Hf6AlGaN (P3m1)

Hf6AlGaN was modelled from Hf6In2N (P-3m1) by replacing 50% of the In by Ga in an ordered pattern, then replacing In by Al.

Method
The geometry is from r2SCAN (500 eV cutoff) under symmetry constraints. Values from the hybrid HSE06 and PBEsol follow a separate relaxation.

Computing times, on virtual CPUs of a shared Intel Xeon server
Method | k-points | One run
r2SCAN | 6×6×7 | 3.6 min on 2 CPUs
PBEsol | 6×6×7 | 2.9 min on 1 CPU
HSE06 | 6×6×7 | 2.8 min on 16 CPUs
HISS | 6×6×7 | 4 min on 16 CPUs
One run is the wall time to compute the 9-atom cell from scratch, at fixed geometry with those k-points, plus any analysis of its bands, orbitals and charges, which differs between methods.

r2SCAN: This metal's shear constants change too much with the k-mesh or smearing to give. HSE06 tends to make a metal's bands too wide and its moments too large, so a GGA is often nearer to measurement. The density of states is a broadened average over interpolated bands, and can be 20% or more from the value at the Fermi level itself.

Structure
data_Hf6AlGaN
_symmetry_space_group_name_H-M 'P3m1'
_symmetry_Int_Tables_number 156
_cell_length_a 6.159
_cell_length_b 6.159
_cell_length_c 5.021
_cell_angle_alpha 90
_cell_angle_beta 90
_cell_angle_gamma 120
loop_
_atom_site_label
_atom_site_fract_x
_atom_site_fract_y
_atom_site_fract_z
N1 0 0 0.9999
Ga1 0.3333 0.6667 0.7537
Al1 0.6667 0.3333 0.2464
Hf1 0.1694 0.3387 0.2553
Hf2 0.3388 0.1694 0.7447

Properties
Property | Method and value
Formation energy (eV/atom) | r2SCAN gives −0.623, HSE06 gives −0.586, PBEsol gives −0.615
Volume per atom (Å³) | r2SCAN gives 18.32, HSE06 gives 18.52, PBEsol gives 17.91
Bulk modulus (GPa) | r2SCAN gives 133, PBEsol gives 131
Density of states at E_F (states/eV per atom) | r2SCAN gives 0.82, HSE06 gives 0.60, PBEsol gives 0.94
Highest phonon at Γ (cm⁻¹) | PBEsol gives 518

It has no band gap in r2SCAN, and the states at the Fermi level are mainly Hf d. It has none in HSE06 or HISS either.

Stability
At 0 K, PBEsol finds no imaginary vibration at the zone centre.